Relaxed structures: NbSi3C4

In NbSi3C4, one C atom in 16 (site 1 of 8) was replaced by N, P or Ge. All runs used one cell of 32 atoms, in which the atoms and the lattice relaxed.

NbSi3C4 (Pm), relaxed in r2SCAN+SOC:
{"group": "Pm", "cell": {"a": 5.521, "b": 3.123, "c": 10.486, "beta": 91.9}, "sites": [["C", "1a", 0.1645, 0, 0.7489], ["C", "1a", 0.4812, 0, 0.5224], ["C", "1a", 0.5274, 0, 0.983], ["C", "1a", 0.8588, 0, 0.2349], ["C", "1b", 0.3131, 0.5, 0.265], ["C", "1b", 0.6722, 0.5, 0.7481], ["C", "1b", 0.9802, 0.5, 0.4981], ["C", "1b", 0.9937, 0.5, 0.9889], ["Nb", "1a", 0.5238, 0, 0.3258], ["Nb", "1b", 0.3361, 0.5, 0.0713], ["Si", "1a", 0.1509, 0, 0.5648], ["Si", "1a", 0.5072, 0, 0.8051], ["Si", "1a", 0.8424, 0, 0.0521], ["Si", "1b", 0.0015, 0.5, 0.8082], ["Si", "1b", 0.6548, 0.5, 0.5688], ["Si", "1b", 0.9923, 0.5, 0.3106]]}

N substituting for C (site 1 of 8) in NbSi3C4 (Pm), 1 in 16, relaxed in r2SCAN:
32
Lattice="0 6.2315 0 -5.5159 3.1157 -0.0964 0.1814 3.1157 10.4623" pbc="T T T"
Si -4.651 3.117 0.466
Si -4.651 6.23 0.466
Nb -1.856 1.558 0.7
Nb -1.86 4.674 0.765
C -4.694 6.235 2.379
C -4.694 9.343 2.379
C -1.663 7.789 2.732
N -1.57 4.674 2.811
Si -5.411 4.674 3.17
Si -5.382 7.789 3.185
Nb -2.807 3.133 3.316
Nb -2.807 6.214 3.316
C -5.319 4.674 5.123
C -5.324 7.789 5.12
C -2.555 3.123 5.399
C -2.555 6.224 5.399
Si -0.738 3.114 5.896
Si -3.506 4.674 5.88
Si -0.738 6.233 5.896
Si -3.501 7.789 5.86
C -3.578 7.789 7.747
C -0.78 3.115 7.819
C -3.581 4.674 7.765
C -0.78 6.232 7.819
Si 0.133 4.674 8.448
Si -2.658 6.234 8.372
Si -2.658 9.345 8.372
Si 0.125 7.789 8.457
C -2.746 6.245 10.24
C -5.315 7.789 10.246
C -2.746 9.334 10.24
C 0.179 7.789 10.354

N substituting for C (site 1 of 8) in NbSi3C4 (Pm), 1 in 16, relaxed in PBEsol:
32
Lattice="0 6.2214 0 -5.5259 3.1107 -0.0495 0.0939 3.1107 10.4034" pbc="T T T"
Si -4.629 3.115 0.514
Si -4.629 6.218 0.514
Nb -1.801 1.555 0.728
Nb -1.806 4.666 0.773
C -4.762 6.225 2.418
C -4.762 9.328 2.418
C -1.74 7.777 2.743
N -1.593 4.666 2.783
Si -5.484 4.666 3.199
Si -5.424 7.777 3.225
Nb -2.868 3.167 3.287
Nb -2.868 6.165 3.287
C -5.403 4.666 5.142
C -5.406 7.777 5.147
C -2.641 6.217 5.363
C -2.641 9.336 5.363
Si -0.812 3.108 5.862
Si -3.587 4.666 5.868
Si -0.812 6.224 5.862
Si -3.584 7.777 5.855
C -3.644 7.777 7.742
C -0.85 3.11 7.782
C -3.648 4.666 7.755
C -0.85 6.222 7.782
Si 0.073 4.666 8.4
Si -2.718 6.222 8.358
Si 0.067 7.777 8.405
Si -2.718 9.331 8.358
C -2.788 6.232 10.24
C -5.364 7.777 10.231
C -2.788 9.321 10.24
C -5.385 10.887 10.237

P substituting for C (site 1 of 8) in NbSi3C4 (Pm), 1 in 16, relaxed in r2SCAN:
32
Lattice="0 6.2802 0 -5.5857 3.1401 -0.1114 0.2081 3.1401 10.5891" pbc="T T T"
Si -4.773 3.113 0.466
Nb -2.061 4.71 0.465
Si -4.773 6.307 0.466
Nb -1.92 1.57 0.695
C -4.68 6.238 2.38
C -4.68 9.462 2.38
P -1.334 4.71 2.591
C -1.653 7.85 2.741
Si -5.461 4.71 3.19
Nb -2.851 3.114 3.395
Nb -2.851 6.306 3.395
Si -4.934 7.85 3.439
C -5.388 4.71 5.173
C -5.372 7.85 5.305
C -2.597 6.282 5.504
C -2.597 9.418 5.504
Si -3.547 4.71 5.934
Si -0.755 3.141 5.984
Si -0.755 6.279 5.984
Si -3.539 7.85 5.991
C -3.645 4.71 7.829
C -0.796 3.14 7.925
C -0.796 6.28 7.925
C -3.618 7.85 7.885
Si -2.704 6.262 8.442
Si -2.704 9.439 8.442
Si 0.133 4.71 8.566
Si 0.127 7.85 8.556
C -2.83 6.186 10.323
C -2.83 9.514 10.323
C 0.191 4.71 10.487
C 0.16 7.85 10.46

P substituting for C (site 1 of 8) in NbSi3C4 (Pm), 1 in 16, relaxed in PBEsol:
32
Lattice="0 6.2544 0 -5.5689 3.1272 -0.1229 0.2297 3.1272 10.5686" pbc="T T T"
Si -4.779 3.099 0.455
Nb -2.087 4.691 0.477
Si -4.779 6.283 0.455
Nb -1.935 1.564 0.699
C -4.647 6.217 2.364
C -4.647 9.419 2.364
P -1.258 4.691 2.57
C -1.64 7.818 2.746
Si -5.427 4.691 3.185
Nb -2.818 3.119 3.37
Nb -2.818 6.263 3.37
Si -4.866 7.818 3.449
C -5.353 4.691 5.151
C -5.335 7.818 5.29
C -2.571 6.256 5.475
C -2.571 9.38 5.475
Si -3.524 4.691 5.91
Si -0.736 3.128 5.967
Si -0.736 6.254 5.967
Si -3.509 7.818 5.972
C -3.625 4.691 7.806
C -0.784 3.128 7.903
C -0.784 6.254 7.903
C -3.596 7.818 7.863
Si -2.678 6.237 8.416
Si -2.678 9.399 8.416
Si 0.141 4.691 8.55
Si 0.13 7.818 8.54
C -2.811 6.155 10.297
C -2.811 9.481 10.297
C 0.149 7.818 10.441
C 0.188 4.691 10.469

Ge substituting for C (site 1 of 8) in NbSi3C4 (Pm), 1 in 16, relaxed in r2SCAN:
32
Lattice="0 6.2708 0 -5.5908 3.1354 -0.1183 0.2206 3.1354 10.6345" pbc="T T T"
Nb -2.116 4.703 0.355
Si -4.784 3.096 0.458
Si -4.784 6.31 0.458
Nb -1.921 1.568 0.715
C -4.742 6.257 2.398
C -4.742 9.42 2.398
Ge -1.175 4.703 2.479
C -1.694 7.839 2.783
Si -5.492 4.703 3.204
Nb -2.875 3.131 3.391
Nb -2.875 6.275 3.391
Si -4.855 7.839 3.57
C -5.386 4.703 5.191
C -5.357 7.839 5.384
C -2.582 6.272 5.507
C -2.582 9.405 5.507
Si -3.536 4.703 5.947
Si -0.747 3.137 6.024
Si -0.747 6.27 6.024
Si -3.513 7.839 6.036
C -3.637 4.703 7.84
C -3.598 7.839 7.929
C -0.788 3.136 7.963
C -0.788 6.271 7.963
Si -2.695 6.241 8.477
Si -2.695 9.436 8.477
Si 0.148 4.703 8.612
Si 0.141 7.839 8.591
C -2.834 6.138 10.355
C -2.834 9.539 10.355
C 0.206 4.703 10.539
C 0.177 7.839 10.485

Ge substituting for C (site 1 of 8) in NbSi3C4 (Pm), 1 in 16, relaxed in PBEsol:
32
Lattice="0 6.2405 0 -5.5732 3.1203 -0.1337 0.2498 3.1203 10.6118" pbc="T T T"
Si -4.79 3.083 0.445
Nb -2.143 4.68 0.381
Si -4.79 6.278 0.445
Nb -1.938 1.56 0.711
C -4.73 6.248 2.381
C -4.73 9.353 2.381
Ge -1.062 4.68 2.467
C -1.682 7.801 2.786
Si -5.459 4.68 3.196
Nb -2.835 3.141 3.344
Nb -2.835 6.22 3.344
Si -4.756 7.801 3.6
C -5.346 4.68 5.163
C -5.316 7.801 5.375
C -2.548 6.241 5.463
C -2.548 9.36 5.463
Si -3.507 4.68 5.915
Si -0.725 3.12 6.006
Si -0.725 6.24 6.006
Si -3.474 7.801 6.012
C -3.612 4.68 7.813
C -0.772 3.12 7.939
C -0.772 6.241 7.939
C -3.57 7.801 7.9
Si -2.664 6.215 8.448
Si -2.664 9.386 8.448
Si 0.161 4.68 8.59
Si 0.147 7.801 8.574
C -2.81 6.106 10.326
C -2.81 9.495 10.326
C 0.207 4.68 10.517
C 0.17 7.801 10.472

Ge substituting for C (site 1 of 8) in NbSi3C4 (Pm), 1 in 16, relaxed in r2SCAN+SOC:
32
Lattice="0 6.2703 0 -5.5898 3.1351 -0.1192 0.2224 3.1351 10.6353" pbc="T T T"
Nb -2.117 4.703 0.356
Si -4.784 3.096 0.457
Si -4.784 6.31 0.457
Nb -1.922 1.568 0.715
C -4.743 6.256 2.397
C -4.743 9.419 2.397
Ge -1.171 4.703 2.477
C -1.698 7.838 2.785
Si -5.493 4.703 3.204
Nb -2.874 3.134 3.391
Nb -2.874 6.272 3.391
Si -4.852 7.838 3.569
C -5.384 4.703 5.191
C -5.353 7.838 5.383
C -2.579 6.271 5.507
C -2.579 9.405 5.507
Si -3.534 4.703 5.947
Si -0.745 3.137 6.025
Si -0.745 6.269 6.025
Si -3.51 7.838 6.036
C -3.635 4.703 7.84
C -3.595 7.838 7.929
C -0.786 3.136 7.963
C -0.786 6.27 7.963
Si -2.693 6.24 8.477
Si -2.693 9.435 8.477
Si 0.15 4.703 8.612
Si 0.143 7.838 8.592
C -2.832 6.137 10.355
C -2.832 9.539 10.355
C 0.207 4.703 10.54
C 0.178 7.838 10.485
